Relaxed structures: SbGaSeTe2

In SbGaSeTe2, every Ga atom was replaced by Al, Sc, In or Bi. Each began in the structure of SbGaSeTe2, and the atoms and the lattice relaxed within its symmetry.

SbGaSeTe2 (R3m), unstable to distortion according to a learned potential, relaxed in PBE+D3(BJ) (VASP):
{"group": "R3m", "cell": {"a": 4.05, "c": 28.543}, "sites": [["Ga", "3a", 0, 0, 0.8959], ["Sb", "3a", 0, 0, 0.1083], ["Se", "3a", 0, 0, 0.5055], ["Te", "3a", 0, 0, 0.2787], ["Te", "3a", 0, 0, 0.7116]]}
